Tetragonal CuCoP from first principles

This crystal was derived from RhCoP (P4/nmm) by replacing Rh by Cu.

Method
Structure relaxed by r2SCAN in our DFT code. Also run on that structure: PBEsol+SOC (VASP). Relaxed separately: the hybrid HSE06 (our DFT code) and PBEsol (our DFT code).

Computing times, on virtual CPUs of a shared AMD EPYC server
Method | k-points | One run
r2SCAN (our DFT code) | 11×11×7 | 68 s on 1 CPU
r2SCAN (GPAW) | 11×11×7 | not given
PBEsol (our DFT code) | 11×11×7 | 46 s on 1 CPU
PBEsol+SOC (VASP) | 11×11×7 | not given
r2SCAN+rVV10 (our DFT code) | 11×11×7 | 56 s on 1 CPU
HSE06 (our DFT code) | 9×9×6 | 68 s on 8 CPUs
PBEsol+DMFT (w2dynamics) | 14×14×8 | not given
One run is the wall time to compute the 6-atom cell from scratch, at fixed geometry with those k-points, plus any analysis of its bands, orbitals and charges, which differs between methods. DMFT's k-points and times are for primitive cells, which can have fewer atoms, and one run covers its bands and all the iterations of its loop.

r2SCAN tends to overstate a metal's moments. The formation energy's elemental references include orthorhombic P. HSE06 tends to make a metal's bands too wide and its moments too large, so a GGA is often nearer to measurement. The density of states is a broadened average over interpolated bands, and can be 20% or more from the value at the Fermi level itself. The spins were started parallel, and another order may lie lower.

Properties
Property | r2SCAN | HSE06 | PBEsol | PBEsol+SOC
Formation energy (eV/atom) | −0.271 | −0.189 | −0.384 | n/a
Spin moment per atom (μB) | 0.15 | 0.22 | 0.04 | 0.00
Volume per atom (Å³) | 11.80 | 12.03 | 11.54 | n/a
Density of states at E_F (states/eV per atom) | 0.60 | 0.32 | 0.77 | 0.80
Highest phonon at Γ (cm⁻¹) | n/a | n/a | 435 | n/a

It has no band gap in r2SCAN. It has none in HSE06 either. Dynamical mean-field theory (PBEsol+DMFT in w2dynamics; U = 7.3 eV and J = 0.88 eV on Co d; a static U of 2 eV on P p) describes the paramagnet at 600 K. Such results depend on U and J, and some true Mott insulators stay metals. The paramagnet is a Fermi liquid. It has a mass enhancement of 1.2 and no large unscreened d moment.

Stability
At 0 K, PBEsol finds it unstable against strain.

Structure
The crystal is tetragonal (P4/nmm). Its primitive cell in fractional coordinates:
a, b, c = 3.604, 3.604, 5.453 Å; α, β, γ = 90°, 90°, 90°
P 0.5 0 0.761
P 0 0.5 0.239
Co 0 0 0
Co 0.5 0.5 0
Cu 0.5 0 0.3477
Cu 0 0.5 0.6523